Relaxed structures: ThSiS

In ThSiS, one Si atom in 10 was replaced by Al, Ge or As. All runs used one cell of 30 atoms, in which the atoms and the lattice relaxed.

ThSiS (I4/mmm), relaxed in r2SCAN:
{"group": "I4/mmm", "cell": {"a": 3.911, "c": 17.22}, "sites": [["S", "4e", 0, 0, 0.3117], ["Si", "4c", 0, 0.5, 0], ["Th", "4e", 0, 0, 0.1369]]}

ThSiS (I4/mmm), relaxed in PBEsol:
{"group": "I4/mmm", "cell": {"a": 3.867, "c": 16.955}, "sites": [["S", "4e", 0, 0, 0.3124], ["Si", "4c", 0, 0.5, 0], ["Th", "4e", 0, 0, 0.1389]]}

Al substituting for Si in ThSiS (I4/mmm), 1 in 10, relaxed in r2SCAN:
{"group": "C2/m", "cell": {"a": 12.342, "b": 17.298, "c": 8.739, "beta": 134.8}, "sites": [["Al", "2d", 0, 0.5, 0.5], ["S", "4g", 0, 0.189, 0], ["S", "8j", 0.0999, 0.3111, 0.3997], ["S", "8j", 0.1989, 0.1874, 0.7979], ["Si", "2c", 0, 0, 0.5], ["Si", "4i", 0.0997, 0, 0.9035], ["Si", "4i", 0.1038, 0.5, 0.9054], ["Si", "4i", 0.1971, 0, 0.2896], ["Si", "4i", 0.1997, 0.5, 0.2933], ["Th", "4g", 0, 0.3628, 0], ["Th", "8j", 0.1011, 0.1363, 0.4005], ["Th", "8j", 0.202, 0.3599, 0.8032]]}

Al substituting for Si in ThSiS (I4/mmm), 1 in 10, relaxed in PBEsol:
{"group": "C2/m", "cell": {"a": 12.197, "b": 17.024, "c": 8.637, "beta": 134.74}, "sites": [["Al", "2d", 0, 0.5, 0.5], ["S", "4g", 0, 0.1884, 0], ["S", "8j", 0.0996, 0.3123, 0.3998], ["S", "8j", 0.1991, 0.1865, 0.7981], ["Si", "2c", 0, 0, 0.5], ["Si", "4i", 0.0987, 0, 0.9014], ["Si", "4i", 0.1038, 0.5, 0.9051], ["Si", "4i", 0.1964, 0, 0.2915], ["Si", "4i", 0.1998, 0.5, 0.2969], ["Th", "4g", 0, 0.3611, 0], ["Th", "8j", 0.101, 0.1389, 0.4005], ["Th", "8j", 0.2027, 0.3581, 0.804]]}

Ge substituting for Si in ThSiS (I4/mmm), 1 in 10, relaxed in r2SCAN:
{"group": "C2/m", "cell": {"a": 12.379, "b": 17.211, "c": 8.755, "beta": 134.94}, "sites": [["Ge", "2a", 0, 0, 0], ["S", "4h", 0, 0.3118, 0.5], ["S", "8j", 0.0999, 0.1881, 0.9005], ["S", "8j", 0.1997, 0.3115, 0.2999], ["Si", "2b", 0, 0.5, 0], ["Si", "4i", 0.0983, 0.5, 0.3981], ["Si", "4i", 0.1036, 0, 0.4099], ["Si", "4i", 0.1925, 0.5, 0.7911], ["Si", "4i", 0.1988, 0, 0.7974], ["Th", "4h", 0, 0.1376, 0.5], ["Th", "8j", 0.1005, 0.3628, 0.9009], ["Th", "8j", 0.201, 0.137, 0.3017]]}

Ge substituting for Si in ThSiS (I4/mmm), 1 in 10, relaxed in PBEsol:
{"group": "C2/m", "cell": {"a": 12.237, "b": 16.95, "c": 8.654, "beta": 134.93}, "sites": [["Ge", "2a", 0, 0, 0], ["S", "4h", 0, 0.3126, 0.5], ["S", "8j", 0.0998, 0.1873, 0.9003], ["S", "8j", 0.1998, 0.3123, 0.2999], ["Si", "2b", 0, 0.5, 0], ["Si", "4i", 0.0991, 0.5, 0.3982], ["Si", "4i", 0.1042, 0, 0.4098], ["Si", "4i", 0.193, 0.5, 0.7919], ["Si", "4i", 0.1993, 0, 0.7993], ["Th", "4h", 0, 0.1394, 0.5], ["Th", "8j", 0.1003, 0.3608, 0.9007], ["Th", "8j", 0.2009, 0.139, 0.3015]]}

As substituting for Si in ThSiS (I4/mmm), 1 in 10, relaxed in r2SCAN:
{"group": "C2/m", "cell": {"a": 12.408, "b": 17.13, "c": 8.76, "beta": 134.86}, "sites": [["As", "2c", 0, 0, 0.5], ["S", "4g", 0, 0.1873, 0], ["S", "8j", 0.1013, 0.3108, 0.4018], ["S", "8j", 0.1982, 0.1873, 0.7982], ["Si", "2d", 0, 0.5, 0.5], ["Si", "4i", 0.0971, 0.5, 0.9009], ["Si", "4i", 0.0978, 0, 0.9136], ["Si", "4i", 0.1852, 0.5, 0.2899], ["Si", "4i", 0.2007, 0, 0.2973], ["Th", "4g", 0, 0.3609, 0], ["Th", "8j", 0.1013, 0.1353, 0.4004], ["Th", "8j", 0.1989, 0.3625, 0.7997]]}

As substituting for Si in ThSiS (I4/mmm), 1 in 10, relaxed in PBEsol:
{"group": "C2/m", "cell": {"a": 12.247, "b": 16.896, "c": 8.657, "beta": 134.88}, "sites": [["As", "2c", 0, 0, 0.5], ["S", "4g", 0, 0.1866, 0], ["S", "8j", 0.101, 0.3117, 0.4011], ["S", "8j", 0.1987, 0.1866, 0.7985], ["Si", "2d", 0, 0.5, 0.5], ["Si", "4i", 0.0994, 0, 0.9123], ["Si", "4i", 0.1007, 0.5, 0.9027], ["Si", "4i", 0.1883, 0.5, 0.294], ["Si", "4i", 0.2022, 0, 0.3007], ["Th", "4g", 0, 0.3598, 0], ["Th", "8j", 0.1007, 0.1378, 0.3999], ["Th", "8j", 0.199, 0.3604, 0.7994]]}
